Relaxed structures: WFeCo2P2

Films of WFeCo2P2 with (100) faces were cut to different thicknesses. Each has the bulk's composition, and bare surfaces. Indices refer to the conventional cell of the ordered crystal (Pmn21). The in-plane lattice was held at the bulk's, and all atoms relaxed.

The (100) surface of WFeCo2P2 (Pmn21), 5.4 Å film, spin-polarized, relaxed in PBEsol (VASP):
18
Lattice="5.6845 0 0 0 6.5795 0 0 0 16.6092" pbc="T T F"
P 5.551 2.707 6.245
P 2.941 0.681 6.41
Co 0.716 0.621 6.468
Co 3.387 2.835 6.596
W 4.282 5.255 6.808
Fe 0.999 4.459 7.022
Fe 4.321 1.101 8.305
W 1.42 2.021 8.305
Co 5.021 3.336 8.305
P 2.797 4.013 8.305
P 0.219 6.144 8.305
Co 2.346 6.193 8.305
Fe 0.999 4.459 9.588
W 4.282 5.255 9.801
Co 3.387 2.835 10.013
Co 0.716 0.621 10.141
P 2.941 0.681 10.199
P 5.551 2.707 10.365
